Relaxed structures: ScPb2TaO6

In ScPb2TaO6, every Ta atom was replaced by Sb or Bi. Each began in the structure of ScPb2TaO6, and the atoms and the lattice relaxed within its symmetry.

ScPb2SbO6 (Fm-3m), unstable to distortion according to a learned potential, relaxed in PBE (GPAW) (doubtful):
{"group": "Fm-3m", "cell": {"a": 8.17}, "sites": [["O", "24e", 0, 0, 0.2561], ["Pb", "8c", 0.25, 0.25, 0.25], ["Sb", "4b", 0, 0, 0.5], ["Sc", "4a", 0, 0, 0]]}
